Relaxed structures: V2IrCoGe2

In V2IrCoGe2, one Ir atom in 8 (site 3 of 4) was replaced by Ni, Ru or Pd. All runs used one cell of 48 atoms, in which the atoms and the lattice relaxed.

V2IrCoGe2 (Pm), relaxed in r2SCAN:
{"group": "Pm", "cell": {"a": 6.925, "b": 3.976, "c": 13.237, "beta": 99.63}, "sites": [["Co", "1a", 0.055, 0, 0.1852], ["Co", "1a", 0.2981, 0, 0.9336], ["Co", "1a", 0.8036, 0, 0.4269], ["Co", "1b", 0.2994, 0.5, 0.4255], ["Ge", "1a", 0.1165, 0, 0.3684], ["Ge", "1a", 0.353, 0, 0.1175], ["Ge", "1a", 0.6005, 0, 0.8714], ["Ge", "1a", 0.8596, 0, 0.6065], ["Ge", "1b", 0.1236, 0.5, 0.8734], ["Ge", "1b", 0.3579, 0.5, 0.6058], ["Ge", "1b", 0.6173, 0.5, 0.3739], ["Ge", "1b", 0.8795, 0.5, 0.1261], ["Ir", "1a", 0.5484, 0, 0.6782], ["Ir", "1b", 0.0506, 0.5, 0.6799], ["Ir", "1b", 0.553, 0.5, 0.1829], ["Ir", "1b", 0.8021, 0.5, 0.935], ["V", "1a", 0.2392, 0, 0.7497], ["V", "1a", 0.4861, 0, 0.4848], ["V", "1a", 0.7524, 0, 0.2482], ["V", "1a", 0.9998, 0, 0.0003], ["V", "1b", 0.2332, 0.5, 0.2464], ["V", "1b", 0.4774, 0.5, 0.9931], ["V", "1b", 0.7379, 0.5, 0.7448], ["V", "1b", 0.9877, 0.5, 0.4851]]}

V2IrCoGe2 (Pm), relaxed in PBEsol:
{"group": "Pm", "cell": {"a": 6.898, "b": 3.958, "c": 13.187, "beta": 99.58}, "sites": [["Co", "1a", 0.0553, 0, 0.1853], ["Co", "1a", 0.2979, 0, 0.9337], ["Co", "1a", 0.8038, 0, 0.4266], ["Co", "1b", 0.2995, 0.5, 0.4253], ["Ge", "1a", 0.1166, 0, 0.3684], ["Ge", "1a", 0.3524, 0, 0.1173], ["Ge", "1a", 0.5997, 0, 0.8713], ["Ge", "1a", 0.8591, 0, 0.606], ["Ge", "1b", 0.1241, 0.5, 0.8735], ["Ge", "1b", 0.3574, 0.5, 0.6053], ["Ge", "1b", 0.6176, 0.5, 0.3742], ["Ge", "1b", 0.8805, 0.5, 0.1264], ["Ir", "1a", 0.5482, 0, 0.6783], ["Ir", "1b", 0.0505, 0.5, 0.6801], ["Ir", "1b", 0.5534, 0.5, 0.183], ["Ir", "1b", 0.8021, 0.5, 0.9351], ["V", "1a", 0.239, 0, 0.7498], ["V", "1a", 0.486, 0, 0.4846], ["V", "1a", 0.7527, 0, 0.2483], ["V", "1a", 0.9997, 0, 0.0004], ["V", "1b", 0.2336, 0.5, 0.2465], ["V", "1b", 0.4773, 0.5, 0.9933], ["V", "1b", 0.7378, 0.5, 0.7449], ["V", "1b", 0.9877, 0.5, 0.485]]}

V2IrCoGe2 (Pm), relaxed in r2SCAN+rVV10:
{"group": "Pm", "cell": {"a": 6.907, "b": 3.965, "c": 13.204, "beta": 99.62}, "sites": [["Co", "1a", 0.0551, 0, 0.1852], ["Co", "1a", 0.2981, 0, 0.9336], ["Co", "1a", 0.8037, 0, 0.4268], ["Co", "1b", 0.2994, 0.5, 0.4255], ["Ge", "1a", 0.1166, 0, 0.3684], ["Ge", "1a", 0.353, 0, 0.1175], ["Ge", "1a", 0.6004, 0, 0.8714], ["Ge", "1a", 0.8595, 0, 0.6064], ["Ge", "1b", 0.1236, 0.5, 0.8734], ["Ge", "1b", 0.3578, 0.5, 0.6057], ["Ge", "1b", 0.6173, 0.5, 0.3739], ["Ge", "1b", 0.8797, 0.5, 0.1261], ["Ir", "1a", 0.5483, 0, 0.6782], ["Ir", "1b", 0.0506, 0.5, 0.6799], ["Ir", "1b", 0.5531, 0.5, 0.183], ["Ir", "1b", 0.8021, 0.5, 0.935], ["V", "1a", 0.2391, 0, 0.7498], ["V", "1a", 0.486, 0, 0.4847], ["V", "1a", 0.7525, 0, 0.2483], ["V", "1a", 0.9999, 0, 0.0004], ["V", "1b", 0.2332, 0.5, 0.2464], ["V", "1b", 0.4773, 0.5, 0.9931], ["V", "1b", 0.7378, 0.5, 0.7448], ["V", "1b", 0.9877, 0.5, 0.485]]}

Ni substituting for Ir (site 3 of 4) in V2IrCoGe2 (Pm), 1 in 8, relaxed in r2SCAN:
48
Lattice="0 -7.9356 0 6.8966 -3.9678 -0.0102 -2.2223 3.9678 13.0106" pbc="T T T"
V 3.588 -9.92 0.041
V 3.583 -5.952 0.073
Co 4.681 -7.947 0.823
Ir 1.211 -5.952 0.836
Co 4.681 -3.956 0.823
Ir 1.224 -1.984 0.818
Ge 5.753 -9.92 1.634
Ge 5.759 -5.952 1.627
Ge 2.464 -7.936 1.662
Ge 2.464 -3.968 1.662
V 4.69 -7.935 3.245
V 4.69 -3.969 3.245
V 1.238 -5.952 3.319
V 1.236 -1.984 3.311
Ir 5.835 -9.92 4.157
Ir 2.399 -7.936 4.183
Ir 5.835 -5.952 4.156
Ir 2.399 -3.968 4.183
Ge 3.551 -5.952 5.138
Ge 0.095 -3.969 5.134
Ge 3.552 -1.984 5.129
Ge 0.095 0.001 5.134
V 2.402 -3.973 6.709
V -1.055 -1.984 6.707
V 2.402 0.005 6.709
V -1.05 1.984 6.712
Co 3.552 -5.952 7.499
Co 0.092 -3.978 7.488
Co 3.563 -1.984 7.478
Co 0.092 0.01 7.488
Ge 1.258 -1.984 8.141
Ge 4.695 -7.936 8.215
Ge 1.26 -5.952 8.227
Ge 4.695 -3.968 8.215
V 3.587 -5.952 9.814
V 0.058 -3.998 9.795
V 3.621 -1.984 9.801
V 0.058 0.03 9.795
Co 4.708 -7.935 10.59
Ni 1.269 -5.952 10.619
Co 4.708 -3.968 10.59
Ir 1.267 -1.984 10.621
Ge -1.033 1.984 11.34
Ge 2.456 -4.029 11.429
Ge -1.111 -1.984 11.365
Ge 2.456 0.061 11.429
V 4.666 -3.969 12.983
V 4.666 0.001 12.983

Ni substituting for Ir (site 3 of 4) in V2IrCoGe2 (Pm), 1 in 8, relaxed in PBEsol:
48
Lattice="0 -7.9011 0 6.8697 -3.9505 -0.0087 -2.2109 3.9505 12.9627" pbc="T T T"
V 3.573 -9.876 0.039
V 3.57 -5.926 0.072
Co 4.665 -7.912 0.819
Ir 1.207 -5.926 0.831
Co 4.665 -3.94 0.819
Ir 1.219 -1.975 0.813
Ge 5.728 -9.876 1.627
Ge 5.735 -5.926 1.622
Ge 2.46 -7.901 1.657
Ge 2.46 -3.951 1.657
V 4.673 -7.9 3.232
V 4.673 -3.952 3.232
V 1.234 -5.926 3.305
V 1.232 -1.975 3.298
Ir 5.813 -9.876 4.142
Ir 5.813 -5.926 4.14
Ir 2.391 -7.901 4.167
Ir 2.391 -3.951 4.167
Ge 3.539 -5.926 5.126
Ge 0.097 -3.951 5.121
Ge 3.539 -1.975 5.119
Ge 0.097 0.001 5.121
V 2.394 -3.956 6.687
V -1.05 -1.975 6.684
V 2.394 0.005 6.687
V -1.045 1.975 6.689
Co 3.538 -5.926 7.475
Co 0.093 -3.961 7.464
Co 3.55 -1.975 7.455
Co 0.093 0.01 7.464
Ge 1.254 -1.975 8.109
Ge 4.678 -7.901 8.185
Ge 1.256 -5.926 8.196
Ge 4.678 -3.95 8.185
V 3.572 -5.926 9.779
V 0.059 -3.981 9.761
V 3.608 -1.975 9.768
V 0.059 0.031 9.761
Co 4.69 -7.902 10.551
Ni 1.264 -5.926 10.579
Co 4.69 -3.95 10.551
Ir 1.264 -1.975 10.583
Ge -1.11 -1.975 11.319
Ge -1.028 1.975 11.295
Ge 2.449 -4.014 11.387
Ge 2.449 0.064 11.387
V 4.651 -3.951 12.936
V 4.651 0 12.936

Ni substituting for Ir (site 3 of 4) in V2IrCoGe2 (Pm), 1 in 8, relaxed in r2SCAN+rVV10:
48
Lattice="0 -7.9143 0 6.8788 -3.9571 -0.0098 -2.2158 3.9571 12.9783" pbc="T T T"
V 3.579 -9.893 0.039
V 3.575 -5.936 0.073
Co 4.669 -7.925 0.821
Ir 1.208 -5.936 0.834
Co 4.669 -3.946 0.821
Ir 1.221 -1.979 0.815
Ge 5.738 -9.893 1.63
Ge 5.744 -5.936 1.624
Ge 2.459 -7.914 1.657
Ge 2.459 -3.957 1.657
V 4.678 -7.913 3.235
V 4.678 -3.958 3.235
V 1.235 -5.936 3.31
V 1.234 -1.979 3.302
Ir 5.82 -9.893 4.147
Ir 5.82 -5.936 4.146
Ir 2.394 -7.914 4.172
Ir 2.394 -3.957 4.172
Ge 3.542 -5.936 5.127
Ge 0.095 -3.958 5.123
Ge 3.543 -1.979 5.118
Ge 0.095 0.001 5.123
V 2.396 -3.962 6.694
V -1.052 -1.979 6.692
V 2.396 0.005 6.694
V -1.047 1.979 6.697
Co 3.543 -5.936 7.481
Co 0.092 -3.968 7.47
Co 3.554 -1.979 7.46
Co 0.092 0.011 7.47
Ge 1.255 -1.979 8.121
Ge 4.683 -7.914 8.195
Ge 1.257 -5.936 8.207
Ge 4.683 -3.957 8.195
V 3.576 -5.936 9.79
V 0.058 -3.989 9.772
V 3.613 -1.979 9.778
V 0.058 0.032 9.772
Co 4.695 -7.914 10.564
Ni 1.265 -5.936 10.593
Co 4.695 -3.957 10.564
Ir 1.264 -1.979 10.595
Ge -1.109 -1.979 11.336
Ge -1.03 1.979 11.312
Ge 2.449 -4.019 11.4
Ge 2.449 0.062 11.4
V 4.653 -3.958 12.95
V 4.653 0.001 12.95

Ru substituting for Ir (site 3 of 4) in V2IrCoGe2 (Pm), 1 in 8, relaxed in r2SCAN:
48
Lattice="0 -7.9468 0 6.9221 -3.9734 -0.0005 -2.2122 3.9734 13.0542" pbc="T T T"
V 3.602 -9.934 0.068
V 3.604 -5.96 0.092
Ir 1.226 -5.96 0.848
Ir 1.224 -1.987 0.846
Co 4.715 -7.941 0.868
Co 4.715 -3.979 0.868
Ge 5.784 -9.934 1.645
Ge 2.482 -7.949 1.673
Ge 5.789 -5.96 1.651
Ge 2.482 -3.972 1.673
V 4.714 -7.947 3.26
V 1.249 -5.96 3.327
V 4.714 -3.974 3.26
V 1.25 -1.987 3.327
Ir 5.862 -9.934 4.169
Ir 2.416 -7.947 4.196
Ir 5.864 -5.96 4.171
Ir 2.416 -3.973 4.196
Ge 3.576 -5.96 5.146
Ge 0.102 -3.973 5.137
Ge 0.102 0 5.137
Ge 3.575 -1.987 5.151
V 2.417 -3.975 6.731
V -1.052 -1.987 6.727
V 2.417 0.002 6.731
V -1.05 1.987 6.727
Co 3.578 -5.96 7.492
Co 0.094 -3.974 7.477
Co 3.58 -1.987 7.497
Co 0.094 0.001 7.477
Ge 1.265 -5.96 8.192
Ge 1.264 -1.987 8.181
Ge 4.721 -7.945 8.252
Ge 4.721 -3.975 8.252
V 3.615 -5.96 9.845
V 0.062 -3.989 9.826
V 3.64 -1.987 9.845
V 0.062 0.016 9.826
Co 4.733 -7.953 10.643
Co 4.733 -3.968 10.643
Ru 1.283 -5.96 10.67
Ir 1.288 -1.987 10.674
Ge -1.105 -1.987 11.401
Ge -1.09 1.987 11.401
Ge 2.517 -3.988 11.519
Ge 2.517 0.014 11.519
V 4.71 -3.972 13.043
V 4.71 -0.002 13.043

Ru substituting for Ir (site 3 of 4) in V2IrCoGe2 (Pm), 1 in 8, relaxed in PBEsol:
48
Lattice="0 -7.9083 0 6.8979 -3.9541 0.0059 -2.1924 3.9541 12.9993" pbc="T T T"
V 3.596 -9.885 0.07
V 3.595 -5.931 0.096
Ir 1.223 -5.931 0.843
Ir 1.223 -1.977 0.838
Co 4.702 -7.903 0.867
Co 4.702 -3.959 0.867
Ge 5.763 -9.885 1.644
Ge 5.77 -5.931 1.648
Ge 2.482 -7.911 1.669
Ge 2.482 -3.951 1.669
V 4.703 -7.907 3.252
V 1.251 -5.931 3.312
V 4.703 -3.955 3.252
V 1.252 -1.977 3.312
Ir 5.849 -9.885 4.158
Ir 2.414 -7.909 4.18
Ir 5.851 -5.931 4.16
Ir 2.414 -3.954 4.18
Ge 3.57 -5.931 5.136
Ge 0.11 -3.955 5.123
Ge 3.569 -1.977 5.139
Ge 0.11 0.001 5.123
V 2.414 -3.955 6.707
V -1.044 -1.977 6.7
V 2.414 0.001 6.707
V -1.043 1.977 6.7
Co 3.569 -5.931 7.469
Co 0.098 -3.955 7.453
Co 3.572 -1.977 7.474
Co 0.098 0 7.453
Ge 1.264 -1.977 8.146
Ge 4.709 -7.905 8.221
Ge 1.266 -5.931 8.157
Ge 4.709 -3.957 8.221
V 3.609 -5.931 9.808
V 0.066 -3.969 9.785
V 3.633 -1.977 9.805
V 0.066 0.015 9.785
Co 4.724 -7.912 10.6
Ru 1.285 -5.931 10.63
Co 4.724 -3.95 10.6
Ir 1.291 -1.977 10.633
Ge -1.097 -1.977 11.348
Ge -1.085 1.977 11.347
Ge 2.523 -3.968 11.476
Ge 2.523 0.014 11.476
V 4.707 -7.909 12.992
V 4.707 -3.954 12.992

Ru substituting for Ir (site 3 of 4) in V2IrCoGe2 (Pm), 1 in 8, relaxed in r2SCAN+rVV10:
48
Lattice="0 -7.9239 0 6.9059 -3.9619 0.0011 -2.204 3.9619 13.0204" pbc="T T T"
V 3.596 -9.905 0.07
V 3.597 -5.943 0.093
Ir 1.223 -5.943 0.845
Ir 1.222 -1.981 0.843
Co 4.705 -7.919 0.866
Co 4.705 -3.967 0.866
Ge 5.771 -9.905 1.643
Ge 5.776 -5.943 1.649
Ge 2.478 -7.926 1.669
Ge 2.478 -3.96 1.669
V 4.704 -7.924 3.253
V 1.248 -5.943 3.318
V 4.704 -3.962 3.253
V 1.249 -1.981 3.318
Ir 5.851 -9.905 4.161
Ir 2.412 -7.924 4.185
Ir 5.852 -5.943 4.163
Ir 2.412 -3.962 4.185
Ge 3.569 -5.943 5.135
Ge 0.104 -3.962 5.126
Ge 3.569 -1.981 5.14
Ge 0.104 0 5.126
V 2.413 -3.964 6.714
V -1.049 -1.981 6.71
V 2.413 0.002 6.714
V -1.047 1.981 6.71
Co 3.57 -5.943 7.474
Co 0.094 -3.963 7.46
Co 3.572 -1.981 7.48
Co 0.094 0.001 7.46
Ge 4.711 -7.922 8.231
Ge 1.264 -5.943 8.171
Ge 4.711 -3.964 8.231
Ge 1.262 -1.981 8.16
V 3.61 -5.943 9.82
V 0.061 -3.978 9.8
V 3.634 -1.981 9.819
V 0.061 0.016 9.8
Co 4.723 -7.929 10.616
Ru 1.281 -5.943 10.644
Co 4.723 -3.957 10.616
Ir 1.287 -1.981 10.647
Ge -1.101 -1.981 11.371
Ge -1.087 1.981 11.371
Ge 2.515 -3.976 11.49
Ge 2.515 0.014 11.49
V 4.702 -7.925 13.01
V 4.702 -3.961 13.01

Pd substituting for Ir (site 3 of 4) in V2IrCoGe2 (Pm), 1 in 8, relaxed in r2SCAN:
48
Lattice="0 -7.9491 0 6.929 -3.9745 0.0031 -2.2076 3.9745 13.0469" pbc="T T T"
V 0.005 -7.948 0.001
V 0.005 -3.975 0.001
V 3.621 -9.936 0.127
V 3.606 -5.962 0.093
Ir 1.229 -5.962 0.849
Ir 1.238 -1.987 0.841
Co 4.717 -7.957 0.864
Co 4.717 -3.966 0.864
Ge 5.802 -9.936 1.665
Ge 2.485 -7.945 1.682
Ge 5.796 -5.962 1.653
Ge 2.485 -3.978 1.682
V 4.721 -7.948 3.275
V 1.254 -5.962 3.339
V 4.721 -3.975 3.275
V 1.253 -1.987 3.332
Ir 5.873 -9.936 4.185
Ir 2.419 -7.949 4.202
Ir 5.872 -5.962 4.18
Ir 2.419 -3.975 4.202
Ge 3.58 -5.962 5.149
Ge 0.106 -3.974 5.137
Ge 3.579 -1.987 5.143
Ge 0.106 -0.001 5.137
V 2.422 -3.974 6.722
V -1.053 -1.987 6.716
V 2.422 0 6.722
V -1.053 1.987 6.717
Co 3.586 -5.962 7.51
Co 0.091 -3.974 7.491
Co 3.584 -1.987 7.5
Co 0.091 -0.001 7.491
Ge 4.719 -7.954 8.232
Ge 1.269 -5.962 8.167
Ge 4.719 -3.97 8.232
Ge 1.274 -1.987 8.161
V 3.679 -5.962 9.826
V 0.033 -3.953 9.794
V 3.644 -1.987 9.826
V 0.033 -0.021 9.794
Co 4.752 -7.938 10.621
Co 4.752 -3.986 10.621
Pd 1.291 -5.962 10.658
Ir 1.285 -1.987 10.652
Ge -1.093 -1.987 11.416
Ge -1.1 1.987 11.393
Ge 2.536 -3.974 11.513
Ge 2.536 0 11.513

Pd substituting for Ir (site 3 of 4) in V2IrCoGe2 (Pm), 1 in 8, relaxed in PBEsol:
48
Lattice="0 -7.9135 0 6.9024 -3.9568 0.0052 -2.1951 3.9568 12.997" pbc="T T T"
V 0.006 -7.913 -0.001
V 0.006 -3.957 -0.001
V 3.607 -9.892 0.125
V 3.594 -5.935 0.092
Ir 1.226 -5.935 0.844
Ir 1.235 -1.978 0.836
Co 4.701 -7.921 0.861
Co 4.701 -3.949 0.861
Ge 5.773 -5.935 1.647
Ge 5.778 -9.892 1.658
Ge 2.481 -7.91 1.677
Ge 2.481 -3.96 1.677
V 4.705 -7.913 3.262
V 1.251 -5.935 3.324
V 4.705 -3.958 3.262
V 1.25 -1.978 3.318
Ir 5.852 -9.892 4.169
Ir 2.412 -7.913 4.186
Ir 5.852 -5.935 4.164
Ir 2.412 -3.957 4.186
Ge 3.569 -5.935 5.137
Ge 0.108 -3.956 5.123
Ge 3.568 -1.978 5.132
Ge 0.108 -0.001 5.123
V 2.415 -3.957 6.7
V -1.048 -1.978 6.692
V 2.415 0 6.7
V -1.048 1.978 6.693
Co 3.572 -5.935 7.485
Co 0.093 -3.956 7.464
Co 3.571 -1.978 7.476
Co 0.093 -0.001 7.464
Ge 1.265 -5.935 8.136
Ge 1.27 -1.978 8.127
Ge 4.704 -7.919 8.201
Ge 4.704 -3.952 8.201
V 3.665 -5.935 9.791
V 0.035 -3.936 9.758
V 3.632 -1.978 9.791
V 0.035 -0.021 9.758
Co 4.735 -7.903 10.581
Pd 1.287 -5.935 10.618
Co 4.735 -3.967 10.581
Ir 1.282 -1.978 10.612
Ge -1.095 1.978 11.346
Ge -1.091 -1.978 11.369
Ge 2.531 -3.959 11.471
Ge 2.531 0.002 11.471

Pd substituting for Ir (site 3 of 4) in V2IrCoGe2 (Pm), 1 in 8, relaxed in r2SCAN+rVV10:
48
Lattice="0 -7.9273 0 6.9113 -3.9636 0.0038 -2.2006 3.9636 13.0141" pbc="T T T"
V 0.005 -7.926 0
V 0.005 -3.965 0
V 3.612 -9.909 0.125
V 3.598 -5.945 0.093
Ir 1.226 -5.945 0.847
Ir 1.236 -1.982 0.838
Co 4.705 -7.935 0.862
Co 4.705 -3.956 0.862
Ge 5.782 -5.945 1.649
Ge 5.787 -9.909 1.661
Ge 2.48 -7.924 1.678
Ge 2.48 -3.967 1.678
V 4.709 -7.926 3.265
V 1.251 -5.945 3.33
V 4.709 -3.965 3.265
V 1.25 -1.982 3.323
Ir 5.859 -9.909 4.175
Ir 2.414 -7.927 4.191
Ir 5.858 -5.945 4.17
Ir 2.414 -3.964 4.191
Ge 3.572 -5.945 5.138
Ge 0.106 -3.963 5.126
Ge 3.571 -1.982 5.133
Ge 0.106 -0.001 5.126
V 2.417 -3.964 6.707
V -1.049 -1.982 6.701
V 2.417 0 6.707
V -1.05 1.982 6.702
Co 3.577 -5.945 7.492
Co 0.091 -3.963 7.472
Co 3.576 -1.982 7.482
Co 0.091 -0.001 7.472
Ge 1.266 -5.945 8.147
Ge 1.271 -1.982 8.14
Ge 4.708 -7.932 8.212
Ge 4.708 -3.959 8.212
V 3.669 -5.945 9.803
V 0.034 -3.944 9.77
V 3.636 -1.982 9.802
V 0.034 -0.02 9.77
Co 4.74 -7.916 10.595
Pd 1.288 -5.945 10.631
Co 4.74 -3.975 10.595
Ir 1.282 -1.982 10.626
Ge -1.09 -1.982 11.387
Ge -1.097 1.982 11.364
Ge 2.53 -3.964 11.484
Ge 2.53 0 11.484
